Computed properties of Li3AuH4O4 (Cm)

This crystal was built from Na3AgH4O4 (Cm; itself made from NaOH by substitution) by replacing Ag by Au, then replacing Na by Li.

How was it computed?
We optimised the atoms and lattice with plane-wave PBEsol in VASP, keeping the symmetry. We then ran the hybrid HSE06@PBE (GPAW) on the result. For comparison we relaxed it with the machine-learned potential SevenNet-l3i5.

Computing times, on virtual CPUs of a shared server
Method | k-points | One run
PBEsol (VASP) | 5×5×8 | not given
HSE06@PBE (GPAW) | 3×3×4 | 2.6 min on 2 CPUs
SevenNet-l3i5 | n/a | 1.4 s on 1 CPU
One run is the wall time to compute the 12-atom cell from scratch, at fixed geometry with those k-points, plus any analysis of its bands, orbitals and charges, which differs between methods.

An atom moved by 1.1 Å as the cell relaxed, so its bonds may not be those that it was built with. The cell's proportions changed by 44% as it relaxed. The HSE06@PBE k-mesh misses a band edge, which was reached by a step of 0.15 eV along the PBEsol bands.

What does the calculation predict?
Property | Method and value
Band gap (eV) | PBEsol gives 2.04, HSE06@PBE gives 2.98
Formation energy (eV/atom) | PBEsol gives −1.303, SevenNet-l3i5 gives −1.229
Volume per atom (Å³) | PBEsol gives 8.86, SevenNet-l3i5 gives 9.55
Bulk modulus (GPa) | SevenNet-l3i5 gives 42

In PBEsol the gap is indirect.

What is known of its stability?
At 0 K, SevenNet-l3i5 finds no imaginary vibration in a supercell of 48 atoms.

Where are the atoms?
data_Li3AuH4O4
_symmetry_space_group_name_H-M 'Cm'
_symmetry_Int_Tables_number 8
_cell_length_a 10.561
_cell_length_b 6.529
_cell_length_c 3.084
_cell_angle_alpha 90
_cell_angle_beta 90.16
_cell_angle_gamma 90
loop_
_atom_site_label
_atom_site_fract_x
_atom_site_fract_y
_atom_site_fract_z
H1 0.2815 0 0.3962
H2 0.4273 0.1417 0.0238
H3 0.8269 0 0.5069
O1 0.0168 0.3055 0.9863
O2 0.2946 0 0.0799
O3 0.7331 0 0.503
Li1 0.5532 0 0.4991
Li2 0.2071 0.2951 0.0049
Au1 0.0083 0 0.9848